Relaxed structures: CdSiAsCl

Hydrostatic pressure was applied to CdSiAsCl. The atoms and the lattice relaxed at each pressure.

CdSiAsCl (P3m1), at 2 GPa, relaxed in rev-vdW-DF2 (VASP):
{"group": "P3m1", "cell": {"a": 4.092, "c": 13.456}, "sites": [["As", "1b", "1/3", "2/3", 0.9526], ["As", "1c", "2/3", "1/3", 0.3815], ["Cd", "1c", "2/3", "1/3", 0.6692], ["Cd", "1c", "2/3", "1/3", 0.8674], ["Cl", "1b", "1/3", "2/3", 0.5648], ["Cl", "1c", "2/3", "1/3", 0.1346], ["Si", "1b", "1/3", "2/3", 0.1215], ["Si", "1b", "1/3", "2/3", 0.3085]]}

CdSiAsCl (P3m1), at 4 GPa, relaxed in rev-vdW-DF2 (VASP):
{"group": "P3m1", "cell": {"a": 4.026, "c": 13.351}, "sites": [["As", "1b", "1/3", "2/3", 0.9535], ["As", "1c", "2/3", "1/3", 0.3829], ["Cd", "1c", "2/3", "1/3", 0.6678], ["Cd", "1c", "2/3", "1/3", 0.8653], ["Cl", "1b", "1/3", "2/3", 0.5632], ["Cl", "1c", "2/3", "1/3", 0.1349], ["Si", "1b", "1/3", "2/3", 0.1232], ["Si", "1b", "1/3", "2/3", 0.3092]]}

CdSiAsCl (P3m1), at 6 GPa, relaxed in rev-vdW-DF2 (VASP):
{"group": "P3m1", "cell": {"a": 3.965, "c": 13.294}, "sites": [["As", "1b", "1/3", "2/3", 0.9546], ["As", "1c", "2/3", "1/3", 0.3837], ["Cd", "1c", "2/3", "1/3", 0.667], ["Cd", "1c", "2/3", "1/3", 0.8635], ["Cl", "1b", "1/3", "2/3", 0.5622], ["Cl", "1c", "2/3", "1/3", 0.1345], ["Si", "1b", "1/3", "2/3", 0.1249], ["Si", "1b", "1/3", "2/3", 0.3094]]}
